Relaxed structures: FeCo4

Films of FeCo4 were cut with (100), (110) or (101) faces. Each has the bulk's composition, and bare surfaces. Indices refer to the conventional cell of the ordered crystal (I4/m). On the cubic axes of the simpler crystal in which Fe and Co aren't told apart, (100) is of the type {210}, (110) is of the type {310} and (101) is of the type {521}. The in-plane lattice was held at the bulk's, and all atoms relaxed.

FeCo4 (I4/m), spin-polarized, relaxed in r2SCAN:
{"group": "I4/m", "cell": {"a": 6.3, "c": 2.807}, "sites": [["Co", "8h", 0.1009, 0.7009, 0.5], ["Fe", "2a", 0, 0, 0]]}

The (100) surface of FeCo4 (I4/m), 9.4 Å film, spin-polarized, relaxed in r2SCAN:
15
Lattice="6.3 0 0 0 2.806 0 0 0 21.7909" pbc="T T F"
Co 0.691 1.403 6.629
Co 5.114 0 7.2
Fe 3.13 1.403 7.644
Co 1.285 0 8.404
Co 5.656 1.403 9.027
Co 3.768 0 9.577
Co 1.9 1.403 10.286
Fe 0 0 10.895
Co 4.4 1.403 11.505
Co 2.532 0 12.214
Co 0.644 1.403 12.764
Co 5.015 0 13.387
Fe 3.17 1.403 14.147
Co 1.186 0 14.591
Co 5.609 1.403 15.162

The (100) surface of FeCo4 (I4/m), 9.4 Å film, spin-polarized, relaxed in PBEsol:
15
Lattice="6.2389 0 0 0 2.7577 0 0 0 21.7909" pbc="T T F"
Co 0.53 1.379 6.812
Co 4.911 0 7.236
Fe 2.955 1.379 7.505
Co 1.333 0 8.558
Co 5.624 1.379 9.029
Co 3.661 0 9.42
Co 1.943 1.379 10.461
Fe 0 0 10.895
Co 4.296 1.379 11.33
Co 2.577 0 12.371
Co 0.615 1.379 12.762
Co 4.906 0 13.233
Fe 3.284 1.379 14.286
Co 1.328 0 14.555
Co 5.709 1.379 14.979

The (110) surface of FeCo4 (I4/m), 13.2 Å film, spin-polarized, relaxed in r2SCAN:
15
Lattice="4.6705 -0.0101 0 -0.8371 2.6782 0 0 0 25.2823" pbc="T T F"
Co 0.797 0.249 6.516
Co 2.102 2.127 7.29
Fe 4.246 1.327 8.171
Co 1.722 0.538 9.069
Co 2.983 2.402 9.975
Co 0.42 1.601 10.853
Co 2.556 0.799 11.764
Fe 0 0 12.641
Co 1.277 1.869 13.519
Co 3.414 1.067 14.429
Co 0.851 0.266 15.307
Co 2.111 2.13 16.213
Fe -0.412 1.341 17.111
Co 1.731 0.541 17.992
Co 3.037 2.419 18.766

The (101) surface of FeCo4 (I4/m), 7.6 Å film, spin-polarized, relaxed in r2SCAN:
15
Lattice="4.6705 -0.0029 0 -0.4186 4.6517 0 0 0 20.0797" pbc="T T F"
Co 3.134 3.196 6.607
Co 0.923 4.244 7.05
Fe 3.848 0.787 7.442
Co 1.695 1.821 7.942
Co 4.308 2.895 8.532
Co 2.185 4.013 9.005
Co 0.442 0.447 9.504
Fe 3.007 1.519 10.04
Co 0.901 2.593 10.576
Co 3.41 3.676 11.075
Co 1.706 0.143 11.548
Co 4.318 1.217 12.138
Fe 2.166 2.251 12.638
Co 0.001 3.448 13.03
Co 2.461 4.493 13.472

The (101) surface of FeCo4 (I4/m), 7.6 Å film, spin-polarized, relaxed in PBEsol:
15
Lattice="4.622 0 0 -0.4114 4.6037 0 0 0 20.0797" pbc="T T F"
Co 3.112 3.295 6.76
Co 0.826 4.189 7.122
Fe 3.798 0.9 7.375
Co 1.676 1.799 7.951
Co 4.303 2.831 8.655
Co 2.204 4.001 8.99
Co 0.386 0.43 9.437
Fe 2.977 1.505 10.04
Co 0.945 2.58 10.643
Co 3.338 3.613 11.089
Co 1.65 0.179 11.425
Co 4.277 1.211 12.128
Fe 2.155 2.11 12.704
Co 0.094 3.425 12.958
Co 2.43 4.319 13.319
